TiMoAl (F-43m)

The starting structure is that of PtAl2 (Fm-3m), with half of the Al replaced by Ti and Pt replaced by Mo in one ordered arrangement.

The geometry is from r2SCAN (VASP, 500 eV cutoff) under symmetry constraints. Values from PBEsol (VASP), the machine-learned potential MACE-MPA-0 and LAK (VASP) follow a separate relaxation.

Computing times, on virtual CPUs of a shared Intel Xeon server
Method | k-points | One run
r2SCAN (VASP) | 10×10×10 | not given
r2SCAN (GPAW) | 10×10×10 | 98 s on 2 CPUs
PBEsol (VASP) | 10×10×10 | not given
LAK (VASP) | 10×10×10 | not given
MACE-MPA-0 | n/a | under 1 s on 1 CPU
One run is the wall time to compute the 3-atom cell from scratch, at fixed geometry with those k-points, plus any analysis of its bands, orbitals and charges, which differs between methods.

A machine-learned potential finds that this structure, once disturbed, distorts and gains at least 738 meV per atom. The Fermi velocity is from interpolated bands, which at times puts it 10 to 20% too low. The density of states is a broadened average over interpolated bands, and can be 20% or more from the value at the Fermi level itself.

Formation energy (eV/atom): r2SCAN gives 0.576, PBEsol gives 0.578, MACE-MPA-0 gives 0.563
Volume per atom (Å³): r2SCAN gives 18.82, PBEsol gives 18.38, MACE-MPA-0 gives 18.74, LAK gives 19.57
Density of states at E_F (states/eV per atom): r2SCAN gives 1.41, PBEsol gives 1.41, LAK gives 1.48
Mean Fermi velocity (10⁵ m/s): r2SCAN gives 2.3, PBEsol gives 2.3, LAK gives 2.0

It has no band gap in r2SCAN, and the states at the Fermi level are mainly Mo d and Ti d. The force field EAM disagrees on the volume per atom, giving 21.36 Å³.

At 0 K, MACE-MPA-0 finds almost no stiffness against one strain. In r2SCAN it is unstable against its elements.

The crystal is cubic (F-43m). Its primitive cell in fractional coordinates:
a, b, c = 4.306, 4.306, 4.306 Å; α, β, γ = 60°, 60°, 60°
Al 0.75 0.75 0.75
Ti 0.25 0.25 0.25
Mo 0 0 0